Relaxed structures: PdNi7Ge4Si4

The amount of In in PdNi7Ge4Si4 was varied, by putting it in place of one Ge atom (site 2 of 4) in cells of 32 and 16 atoms. In each cell the atoms and the lattice relaxed.

In substituting for Ge (site 2 of 4) in PdNi7Ge4Si4 (Pm), 12.5% In, relaxed in PBE:
32
Lattice="-5.8805 3.3755 0.0091 5.8805 3.3755 -0.0091 0.017 3.3755 -10.9204" pbc="T T T"
Ni 1.169 6.714 -10.886
Ni -4.711 6.788 -10.877
Ni -1.119 5.063 -10.791
Ni -1.143 8.439 -10.773
Si -3.353 5.063 -9.968
Si 2.47 5.063 -9.82
Ge -0.471 3.358 -9.165
Ge -0.471 6.769 -9.165
Ni -3.927 6.591 -8.319
Ni 1.954 6.911 -8.328
Ni -1.866 5.063 -8.152
Ni 3.973 5.063 -8.095
In 0.624 5.063 -7.139
Ge 0.491 8.439 -7.149
Si -2.496 6.705 -6.495
Si 3.384 6.797 -6.504
Ni 4.683 5.063 -5.481
Ni 1.158 3.254 -5.4
Ni -1.204 5.063 -5.381
Ni 1.158 6.873 -5.4
Si 2.481 5.063 -4.603
Si -3.32 5.063 -4.498
Si -0.538 3.367 -3.83
Si -0.538 6.76 -3.83
Ni 4.082 5.063 -2.867
Pd -4.04 3.35 -2.803
Pd 1.841 3.401 -2.812
Ni -1.77 5.063 -2.795
Ge 0.357 1.688 -1.675
Ge 0.379 5.063 -1.605
Ge -2.407 3.378 -0.976
Ge 3.473 3.373 -0.985

In substituting for Ge (site 2 of 4) in PdNi7Ge4Si4 (Pm), 25% In, relaxed in PBE:
16
Lattice="0 -3.3689 0 -5.9065 0 0.017 0.0315 0 -11.0608" pbc="T T T"
Ni -4.721 0 -11.038
Ni -1.118 -1.684 -10.929
Si -3.366 -1.684 -10.051
Ge -0.446 0 -9.307
Ni -3.85 0 -8.534
Ni -1.897 -1.684 -8.249
In -5.303 -1.684 -7.202
Si -2.528 0 -6.596
Ni -1.251 -1.684 -5.459
Ni -4.731 0 -5.345
Si -3.38 -1.684 -4.565
Si -0.555 0 -3.863
Ni -1.797 -1.684 -2.85
Pd -4.061 0 -2.79
Ge -5.552 -1.684 -1.647
Ge -2.413 0 -0.988
